Cubic ZrRuS from first principles

ZrRuS was derived from ZrRuTe (F-43m) by replacing Te by S.

r2SCAN: meta-GGA DFT (our DFT code), gave the structure
HSE06: hybrid DFT (VASP), relaxed for itself
PBEsol: plane-wave DFT (our DFT code), relaxed for itself
RPA@r2SCAN: random-phase approximation (VASP), at the r2SCAN geometry

Computing times, on virtual CPUs of a shared AMD EPYC server
Method | k-points | One run
r2SCAN (our DFT code) | 10×10×10 | 15 s on 1 CPU
r2SCAN (VASP) | 10×10×10 | not given
PBEsol (our DFT code) | 10×10×10 | 10 s on 1 CPU
SCAN+rVV10 (VASP) | 10×10×10 | not given
SCAN (GPAW) | 10×10×10 | not given
HSE06 (VASP) | 10×10×10 | not given
RPA@r2SCAN (VASP) | n/a | not given
One run is the wall time to compute the 3-atom cell from scratch, at fixed geometry with those k-points, plus any analysis of its bands, orbitals and charges, which differs between methods. HSE06 (VASP) takes its exact exchange from every second k-point along each axis. The RPA's time for a cell covers about twenty starts of its program, on the primitive cell and several k-meshes, which count as one run.

The formation energy's elemental references include the S8 molecule. The RPA's numerical error is about 5 meV per atom in a crystal with a clear gap and 15 in one without, or at times three times that, so it doesn't resolve smaller differences. The density of states is a broadened average over interpolated bands, and can be 20% or more from the value at the Fermi level itself.

Property | Method and value
Band gap (eV) | r2SCAN gives 0.18, HSE06 gives 0.70, PBEsol gives 0.00
Formation energy (eV/atom) | r2SCAN gives −0.765, HSE06 gives −0.809, PBEsol gives −0.679, RPA@r2SCAN gives −0.662
Volume per atom (Å³) | r2SCAN gives 17.46, HSE06 gives 17.17, PBEsol gives 17.07
Bulk modulus (GPa) | PBEsol gives 167
Density of states at E_F (states/eV per atom) | PBEsol gives 0.10
Shear modulus (GPa) | PBEsol gives 49
Debye temperature from elasticity (K) | PBEsol gives 337
Highest phonon at Γ (cm⁻¹) | r2SCAN gives 233, PBEsol gives 236

At 0 K, r2SCAN finds no imaginary vibration at the zone centre.

The crystal is cubic (F-43m). Its primitive cell in fractional coordinates:
a, b, c = 4.2, 4.2, 4.2 Å; α, β, γ = 60°, 60°, 60°
Zr 0 0 0
Ru 0.75 0.75 0.75
S 0.5 0.5 0.5